Sc3Co4Si4 (Immm)

This crystal was derived from Sc3Cu4Si4 (Immm) by replacing Cu by Co.

Structure relaxed by r2SCAN in the program VASP. Relaxed separately: PBEsol (GPAW), the machine-learned potential PET-OMat-S and GAM (VASP).

Computing times, on virtual CPUs of a shared AMD EPYC server
Method | k-points | One run
r2SCAN (VASP) | 9×9×9 | not given
PBEsol (GPAW) | 9×9×9 | 11 min on 8 CPUs
GAM (VASP) | 9×9×9 | not given
PET-OMat-S | n/a | under 1 s on 1 CPU
One run is the wall time to compute the 11-atom cell from scratch, at fixed geometry with those k-points, plus any analysis of its bands, orbitals and charges, which differs between methods.

The properties listed below are for a state with no moment on Co. GAM is a nonseparable gradient functional of the Minnesota family, made for molecules, including those with transition metals. The density of states is a broadened average over interpolated bands, and can be 20% or more from the value at the Fermi level itself.

{"space_group": "Immm (No. 71)", "abc_angstrom": [3.778, 6.454, 12.512], "angles": [90, 90, 90], "sites": [["Si", "4h", 0, 0.1886, 0.5], ["Si", "4i", 0, 0, 0.2196], ["Sc", "2a", 0, 0, 0], ["Sc", "4j", 0, 0.5, 0.1277], ["Co", "8l", 0, 0.3058, 0.3248]]}

Method | Formation energy (eV/atom) | Volume per atom (Å³) | Bulk modulus (GPa) | Density of states within 0.4 eV of E_F (states/eV per atom)
r2SCAN | −0.704 | 13.87 | n/a | 0.68
PBEsol | −0.835 | 13.68 | n/a | 0.73
PET-OMat-S | −0.760 | 14.10 | 146 | n/a
GAM | n/a | 13.41 | n/a | 0.71

It has no band gap in r2SCAN, and the states at the Fermi level are mainly Co d.

At 0 K, PET-OMat-S finds no imaginary vibration in a supercell of 44 atoms.